Relaxed structures: HfTa3C4

One point defect at a time was put into HfTa3C4: C vacancy (next to 1 Hf and 5 Ta); Hf vacancy; Ta vacancy (site 2 of 2). The perfect cell has 32 atoms. Its lattice was held, and the atoms relaxed.

HfTa3C4 (I4/mmm), relaxed in r2SCAN:
{"group": "I4/mmm", "cell": {"a": 4.499, "c": 9.004}, "sites": [["C", "4c", 0, 0.5, 0], ["C", "4e", 0, 0, 0.2488], ["Hf", "2b", 0, 0, 0.5], ["Ta", "2a", 0, 0, 0], ["Ta", "4d", 0, 0.5, 0.25]]}

A neutral C vacancy (next to 1 Hf and 5 Ta) in HfTa3C4 (I4/mmm), 32-atom cell, relaxed in r2SCAN:
{"group": "I4mm", "cell": {"a": 6.363, "c": 18.007}, "sites": [["C", "2a", 0, 0, 0.1242], ["C", "2a", 0, 0, 0.3773], ["C", "2a", 0, 0, 0.8741], ["C", "4b", 0, 0.5, 0.1254], ["C", "4b", 0, 0.5, 0.3745], ["C", "8c", 0.2495, 0.2495, 0.4999], ["C", "8c", 0.2498, 0.2498, 0.7503], ["Hf", "2a", 0, 0, 0.2527], ["Hf", "2a", 0, 0, 0.7519], ["Hf", "4b", 0, 0.5, 0.0024], ["Ta", "2a", 0, 0, 0.4969], ["Ta", "2a", 0, 0, 0.9972], ["Ta", "4b", 0, 0.5, 0.247], ["Ta", "8c", 0.2424, 0.2424, 0.1254], ["Ta", "8c", 0.2495, 0.2495, 0.8752]]}

A neutral C vacancy (next to 1 Hf and 5 Ta) in HfTa3C4 (I4/mmm), 32-atom cell, relaxed in PBEsol:
{"group": "I4mm", "cell": {"a": 6.328, "c": 17.906}, "sites": [["C", "2a", 0, 0, 0.1242], ["C", "2a", 0, 0, 0.3772], ["C", "2a", 0, 0, 0.8742], ["C", "4b", 0, 0.5, 0.1255], ["C", "4b", 0, 0.5, 0.3745], ["C", "8c", 0.2493, 0.2493, 0.5], ["C", "8c", 0.2496, 0.2496, 0.7501], ["Hf", "2a", 0, 0, 0.2524], ["Hf", "2a", 0, 0, 0.7519], ["Hf", "4b", 0, 0.5, 0.002], ["Ta", "2a", 0, 0, 0.4969], ["Ta", "2a", 0, 0, 0.9975], ["Ta", "4b", 0, 0.5, 0.2475], ["Ta", "8c", 0.242, 0.242, 0.1253], ["Ta", "8c", 0.2497, 0.2497, 0.8751]]}

A neutral Hf vacancy in HfTa3C4 (I4/mmm), 32-atom cell, relaxed in r2SCAN:
{"group": "I4/mmm", "cell": {"a": 6.363, "c": 18.007}, "sites": [["C", "4e", 0, 0, 0.1254], ["C", "4e", 0, 0, 0.3725], ["C", "8f", 0.25, 0.25, 0.25], ["C", "8g", 0, 0.5, 0.1238], ["C", "8h", 0.2494, 0.2494, 0], ["Hf", "2a", 0, 0, 0], ["Hf", "4d", 0, 0.5, 0.25], ["Ta", "4c", 0, 0.5, 0], ["Ta", "4e", 0, 0, 0.2454], ["Ta", "16m", 0.2431, 0.2431, 0.3802]]}

A neutral Hf vacancy in HfTa3C4 (I4/mmm), 32-atom cell, relaxed in PBEsol:
{"group": "I4/mmm", "cell": {"a": 6.328, "c": 17.906}, "sites": [["C", "4e", 0, 0, 0.1252], ["C", "4e", 0, 0, 0.3732], ["C", "8f", 0.25, 0.25, 0.25], ["C", "8g", 0, 0.5, 0.124], ["C", "8h", 0.2495, 0.2495, 0.5], ["Hf", "2a", 0, 0, 0], ["Hf", "4d", 0, 0.5, 0.25], ["Ta", "4c", 0, 0.5, 0], ["Ta", "4e", 0, 0, 0.246], ["Ta", "16m", 0.2441, 0.2441, 0.3792]]}

A neutral Ta vacancy (site 2 of 2) in HfTa3C4 (I4/mmm), 32-atom cell, relaxed in r2SCAN:
{"group": "I-42m", "cell": {"a": 6.363, "c": 18.007}, "sites": [["C", "4e", 0, 0, 0.131], ["C", "4e", 0, 0, 0.3755], ["C", "8h", 0, 0.5, 0.1255], ["C", "8i", 0.2435, 0.2435, 0.502], ["C", "8i", 0.2498, 0.2498, 0.2491], ["Hf", "8i", 0.2461, 0.2461, 0.8786], ["Ta", "2b", 0, 0, 0.5], ["Ta", "4c", 0, 0.5, 0], ["Ta", "4d", 0, 0.5, 0.25], ["Ta", "4e", 0, 0, 0.2536], ["Ta", "8i", 0.2445, 0.2445, 0.1214]]}

A neutral Ta vacancy (site 2 of 2) in HfTa3C4 (I4/mmm), 32-atom cell, relaxed in PBEsol:
{"group": "I-42m", "cell": {"a": 6.328, "c": 17.906}, "sites": [["C", "4e", 0, 0, 0.1303], ["C", "4e", 0, 0, 0.3756], ["C", "8h", 0, 0.5, 0.1255], ["C", "8i", 0.2447, 0.2447, 0.5019], ["C", "8i", 0.2498, 0.2498, 0.2492], ["Hf", "8i", 0.2464, 0.2464, 0.8781], ["Ta", "2b", 0, 0, 0.5], ["Ta", "4c", 0, 0.5, 0], ["Ta", "4d", 0, 0.5, 0.25], ["Ta", "4e", 0, 0, 0.2535], ["Ta", "8i", 0.2451, 0.2451, 0.122]]}
